Computed properties of K4H3F (Pm-3m)

K4H3F was modelled from RbF (Fm-3m) by replacing 75% of the F by H in an ordered pattern, then replacing Rb by K.

PBEsol: plane-wave DFT (VASP), gave the structure
HSE06: hybrid DFT (VASP), at the PBEsol geometry
PET-MAD-S 1.6: machine-learned potential, relaxed for itself
PBE: plane-wave DFT (Quantum ESPRESSO), relaxed for itself

Computing times, on virtual CPUs of a shared server
Method | k-points | One run
PBEsol (VASP) | 6×6×6 | not given
PBE (Quantum ESPRESSO) | 6×6×6 | 2.8 min on 1 CPU
HSE06 (VASP) | 4×4×4 | not given
PET-MAD-S 1.6 | n/a | 2.1 s on 1 CPU
One run is the wall time to compute the 8-atom cell from scratch, at fixed geometry with those k-points, plus any analysis of its bands, orbitals and charges, which differs between methods.

The crystal is cubic (Pm-3m). Its primitive cell in extended XYZ format, in Å:
8
Lattice="0 -5.4987 0 -5.4987 0 0 0 0 -5.4987" pbc="T T T"
H -2.749 -2.749 -2.749
H 0 -2.749 0
H -2.749 0 0
F 0 0 -2.749
K 0 0 0
K -2.749 0 -2.749
K 0 -2.749 -2.749
K -2.749 -2.749 0

At 0 K, PBEsol finds no imaginary vibration at the zone centre.

Property | Method and value
Band gap (eV) | PBEsol gives 3.25, HSE06 gives 4.58, PBE gives 3.46
Formation energy (eV/atom) | PBEsol gives −0.839, PET-MAD-S 1.6 gives −0.954, PBE gives −0.831
Volume per atom (Å³) | PBEsol gives 20.78, PET-MAD-S 1.6 gives 21.02, PBE gives 21.96
Bulk modulus (GPa) | PBEsol gives 19, PET-MAD-S 1.6 gives 19
Harmonic-mean electron mass (m_e) | PBEsol gives 0.496
Harmonic-mean hole mass (m_e) | PBEsol gives 1.12
Shear modulus (GPa) | PBEsol gives 13, PET-MAD-S 1.6 gives 14
Debye temperature from elasticity (K) | PBEsol gives 321, PET-MAD-S 1.6 gives 338

In PBEsol the gap is direct; the valence edge is mainly H s and K p.